Relaxed structures: HfSnS2Se2

Biaxial strain was applied to HfSnS2Se2 in the (001) plane. Positive strain is tensile. Indices refer to the conventional cell of the ordered crystal (Cm). The atoms and the rest of the lattice relaxed, so that the only stress is the imposed one.

HfSnS2Se2 (Cm), +0.8% biaxial strain in the (001) plane, relaxed in PBEsol (VASP):
{"group": "Cm", "cell": {"a": 12.915, "b": 7.539, "c": 7.315, "beta": 124.08}, "sites": [["Hf", "2a", 0.3665, 0, 0.1269], ["Hf", "2a", 0.3705, 0, 0.6134], ["S", "2a", 0.1119, 0.5, 0.856], ["S", "2a", 0.1325, 0, 0.3928], ["S", "4b", 0.3766, 0.2341, 0.3758], ["Se", "2a", 0.1163, 0, 0.8734], ["Se", "2a", 0.1221, 0.5, 0.3568], ["Se", "4b", 0.3839, 0.2515, 0.8857], ["Sn", "4b", 0.1297, 0.2546, 0.6288]]}

HfSnS2Se2 (Cm), +1.6% biaxial strain in the (001) plane, relaxed in PBEsol (VASP):
{"group": "Cm", "cell": {"a": 12.968, "b": 7.599, "c": 7.314, "beta": 124.1}, "sites": [["Hf", "2a", 0.1297, 0.5, 0.8723], ["Hf", "2a", 0.1335, 0.5, 0.3938], ["S", "2a", 0.3668, 0.5, 0.1274], ["S", "2a", 0.3884, 0, 0.6323], ["S", "4b", 0.1229, 0.2676, 0.6219], ["Se", "2a", 0.3791, 0, 0.1149], ["Se", "2a", 0.383, 0.5, 0.6388], ["Se", "4b", 0.1166, 0.2499, 0.1189], ["Sn", "4b", 0.3702, 0.2452, 0.3695]]}

HfSnS2Se2 (Cm), +2.4% biaxial strain in the (001) plane, relaxed in PBEsol (VASP):
{"group": "Cm", "cell": {"a": 12.936, "b": 7.659, "c": 7.318, "beta": 123.57}, "sites": [["Hf", "2a", 0.3665, 0, 0.6063], ["Hf", "2a", 0.3702, 0, 0.1279], ["S", "2a", 0.1114, 0.5, 0.3679], ["S", "2a", 0.1339, 0, 0.8729], ["S", "4b", 0.3774, 0.2306, 0.3787], ["Se", "2a", 0.1178, 0, 0.3637], ["Se", "2a", 0.1197, 0.5, 0.8829], ["Se", "4b", 0.3828, 0.2485, 0.8801], ["Sn", "4b", 0.13, 0.255, 0.6305]]}

HfSnS2Se2 (Cm), +2.4% biaxial strain in the (001) plane, other dimensions held, relaxed in PBEsol (VASP):
{"group": "Cm", "cell": {"a": 13.085, "b": 7.659, "c": 7.377, "beta": 124.15}, "sites": [["Hf", "2a", 0.1297, 0.5, 0.8718], ["Hf", "2a", 0.1338, 0.5, 0.3957], ["S", "2a", 0.3653, 0.5, 0.1284], ["S", "2a", 0.3897, 0, 0.6304], ["S", "4b", 0.1224, 0.2704, 0.6216], ["Se", "2a", 0.3807, 0, 0.1191], ["Se", "2a", 0.382, 0.5, 0.6343], ["Se", "4b", 0.1179, 0.2526, 0.1204], ["Sn", "4b", 0.3691, 0.2451, 0.3682]]}
